Relaxed structures: CoFe

One point defect at a time was put into CoFe: Fe vacancy; Co-on-Fe antisite; Co vacancy. The perfect cell has 32 atoms. Its lattice was held, and the atoms relaxed.

A neutral Co-on-Fe antisite in CoFe (Pm-3m), 32-atom cell, spin-polarized, relaxed in PBE (Quantum ESPRESSO):
{"group": "Fm-3m", "cell": {"a": 11.392}, "sites": [["Co", "4a", 0, 0, 0], ["Co", "32f", 0.1247, 0.1247, 0.3753], ["Co", "32f", 0.1259, 0.1259, 0.1259], ["Fe", "4b", 0, 0, 0.5], ["Fe", "8c", 0.25, 0.25, 0.25], ["Fe", "24d", 0, 0.25, 0.25], ["Fe", "24e", 0, 0, 0.2474]]}
